Relaxed structures: SrZnAsF

In SrZnAsF, every Sr atom was replaced by Ca or Ba. Each began in the structure of SrZnAsF, and the atoms and the lattice relaxed within its symmetry.

SrZnAsF (P4/nmm), relaxed in r2SCAN:
{"group": "P4/nmm", "origin": 2, "cell": {"a": 4.099, "c": 9.118}, "sites": [["As", "2c", 0.25, 0.25, 0.1683], ["F", "2b", 0.25, 0.75, 0.5], ["Sr", "2c", 0.25, 0.25, 0.6532], ["Zn", "2a", 0.25, 0.75, 0]]}

CaZnAsF (P4/nmm), relaxed in r2SCAN:
{"group": "P4/nmm", "origin": 2, "cell": {"a": 3.972, "c": 8.777}, "sites": [["As", "2c", 0.25, 0.25, 0.1805], ["Ca", "2c", 0.25, 0.25, 0.6438], ["F", "2b", 0.25, 0.75, 0.5], ["Zn", "2a", 0.25, 0.75, 0]]}

CaZnAsF (P4/nmm), relaxed in PBEsol:
{"group": "P4/nmm", "origin": 2, "cell": {"a": 3.947, "c": 8.685}, "sites": [["As", "2c", 0.25, 0.25, 0.183], ["Ca", "2c", 0.25, 0.25, 0.645], ["F", "2b", 0.25, 0.75, 0.5], ["Zn", "2a", 0.25, 0.75, 0]]}

BaZnAsF (P4/nmm), relaxed in r2SCAN:
{"group": "P4/nmm", "origin": 2, "cell": {"a": 4.235, "c": 9.559}, "sites": [["As", "2c", 0.25, 0.25, 0.1545], ["Ba", "2c", 0.25, 0.25, 0.6635], ["F", "2b", 0.25, 0.75, 0.5], ["Zn", "2a", 0.25, 0.75, 0]]}

BaZnAsF (P4/nmm), held on the lattice of SrZnAsF, relaxed in r2SCAN:
{"group": "P4/nmm", "origin": 2, "cell": {"a": 4.099, "c": 9.118}, "sites": [["As", "2c", 0.25, 0.25, 0.1607], ["Ba", "2c", 0.25, 0.25, 0.6679], ["F", "2b", 0.25, 0.75, 0.5], ["Zn", "2a", 0.25, 0.75, 0]]}

BaZnAsF (P4/nmm), held on the lattice of SrZnAsF, relaxed in PBEsol:
{"group": "P4/nmm", "origin": 2, "cell": {"a": 4.068, "c": 9.007}, "sites": [["As", "2c", 0.25, 0.25, 0.1637], ["Ba", "2c", 0.25, 0.25, 0.6688], ["F", "2b", 0.25, 0.75, 0.5], ["Zn", "2a", 0.25, 0.75, 0]]}
